V3WCr (C2/m)

The starting structure is a calculated one from the Alexandria database (agm005760854).

How was it computed?
The geometry is from r2SCAN (our DFT code, 500 eV cutoff) under symmetry constraints. Single-point runs followed with the hybrid HSE06 (our DFT code). Values from PBEsol (our DFT code) follow a separate relaxation.

Computing times, on virtual CPUs of a shared AMD EPYC server
Method | k-points | One run
r2SCAN (our DFT code) | 10×5×10 | 94 s on 2 CPUs
r2SCAN (VASP) | 10×5×10 | not given
PBEsol (our DFT code) | 10×5×10 | 85 s on 1 CPU
r2SCAN+rVV10 (our DFT code) | 10×5×10 | 90 s on 1 CPU
HSE06 (our DFT code) | 10×5×10 | 2.7 min on 12 CPUs
One run is the wall time to compute the 10-atom cell from scratch, at fixed geometry with those k-points, plus any analysis of its bands, orbitals and charges, which differs between methods.

The properties listed below are for a state with no moment on Cr. HSE06 tends to make a metal's bands too wide and its moments too large, so a GGA is often nearer to measurement. The density of states is a broadened average over interpolated bands, and can be 20% or more from the value at the Fermi level itself.

What does the calculation predict?
Property | Method and value
Formation energy (eV/atom) | r2SCAN gives 0.008, PBEsol gives −0.045
Volume per atom (Å³) | r2SCAN gives 13.36, PBEsol gives 13.09
Bulk modulus (GPa) | PBEsol gives 235
Density of states at E_F (states/eV per atom) | r2SCAN gives 1.02, HSE06 gives 0.83, PBEsol gives 1.01

It has no band gap in r2SCAN, and the states at the Fermi level are mainly V d. It has none in HSE06 either.

What is known of its stability?
At 0 K, PBEsol finds no imaginary vibration at the zone centre.

Where are the atoms?
The crystal is monoclinic (C2/m). Its primitive cell in JSON:
{"lattice_angstrom": [[0.0, 2.9846, 0.0], [-1.2113, 0.0, 5.8803], [7.6076, -1.4923, 0.0104]], "species": ["V", "V", "V", "V", "V", "V", "Cr", "Cr", "W", "W"], "fractional": [[0.1032, 0.0518, 0.2065], [0.8968, 0.9482, 0.7935], [0.3005, 0.1552, 0.6009], [0.6995, 0.8448, 0.3991], [0.3019, 0.6455, 0.6038], [0.6981, 0.3545, 0.3962], [0.1027, 0.5514, 0.2054], [0.8973, 0.4486, 0.7946], [0.4995, 0.2547, 0.9991], [0.5005, 0.7453, 0.0009]]}